Relaxed structures: KCdSb

In KCdSb, one Cd atom in 8 was replaced by Ga or In. All runs used one cell of 24 atoms, in which the atoms and the lattice relaxed.

Ga substituting for Cd in KCdSb (P4/nmm), 1 in 8, relaxed in PBEsol (VASP):
{"group": "I-4m2", "cell": {"a": 9.613, "c": 16.19}, "sites": [["Cd", "2b", 0, 0, 0.5], ["Cd", "4f", 0, 0.5, 0.0021], ["Cd", "8g", 0.2451, 0.2451, 0.5], ["Ga", "2a", 0, 0, 0], ["K", "8i", 0, 0.2495, 0.1677], ["K", "8i", 0, 0.2514, 0.6705], ["Sb", "8i", 0, 0.2447, 0.8999], ["Sb", "8i", 0, 0.2485, 0.3919]]}

In substituting for Cd in KCdSb (P4/nmm), 1 in 8, relaxed in PBEsol (VASP):
{"group": "I-4m2", "cell": {"a": 9.676, "c": 16.21}, "sites": [["Cd", "2b", 0, 0, 0.5], ["Cd", "4f", 0, 0.5, 0.0026], ["Cd", "8g", 0.2457, 0.2457, 0.5], ["In", "2a", 0, 0, 0], ["K", "8i", 0, 0.2494, 0.6695], ["K", "8i", 0, 0.2506, 0.1688], ["Sb", "8i", 0, 0.2489, 0.3931], ["Sb", "8i", 0, 0.2523, 0.8968]]}
